Orthorhombic RhNiCu from first principles

RhNiCu was modelled from CoNiCu (Fmm2; itself made from Cu by substitution) by replacing Co by Rh.

How was it computed?
The geometry is from PBE (420 eV cutoff) under symmetry constraints. Values from the machine-learned potential PET-OMat-S follow a separate relaxation.

Computing times, on virtual CPUs of a shared Intel Xeon (Granite Rapids) server
Method | k-points | One run
PBE | 16×16×16 | 2.7 min on 4 CPUs
PET-OMat-S | n/a | under 1 s on 1 CPU
One run is the wall time to compute the 3-atom cell from scratch, at fixed geometry with those k-points, plus any analysis of its bands, orbitals and charges, which differs between methods.

A machine-learned potential finds that this structure, once disturbed, distorts and gains at least 88 meV per atom. The density of states is a broadened average over interpolated bands, and can be 20% or more from the value at the Fermi level itself. In a related crystal, the spin moment per atom still moved on a denser k-mesh. The Fermi velocity is from interpolated bands, which at times puts it 10 to 20% too low. Bulk RhNiCu was computed with parallel spins. At its relaxed geometry under PBE, the lower of two antiparallel starts ends within 15 meV per magnetic atom, so the true order is left open.

What does the calculation predict?
Formation energy (eV/atom): PBE gives 0.164, PET-OMat-S gives 0.163
Spin moment per atom (μB): PBE gives 0.37
Volume per atom (Å³): PBE gives 12.73, PET-OMat-S gives 12.62
Density of states at E_F (states/eV per atom): PBE gives 1.35
Mean Fermi velocity (10⁵ m/s): PBE gives 2.7

It has no band gap in PBE, and the states at the Fermi level are mainly Rh d and Ni d.

What is known of its stability?
At 0 K, PET-OMat-S finds it unstable, with imaginary vibration at the zone centre (down to 92i cm⁻¹). In PBE it is unstable against its elements.

Where are the atoms?
The crystal is orthorhombic (Fmm2). Its primitive cell in fractional coordinates:
a, b, c = 2.58, 2.58, 6.607 Å; α, β, γ = 96.02°, 83.98°, 62.44°
Rh 0.0022 0.9978 0.9956
Ni 0.6691 0.3309 0.6618
Cu 0.3287 0.6713 0.3426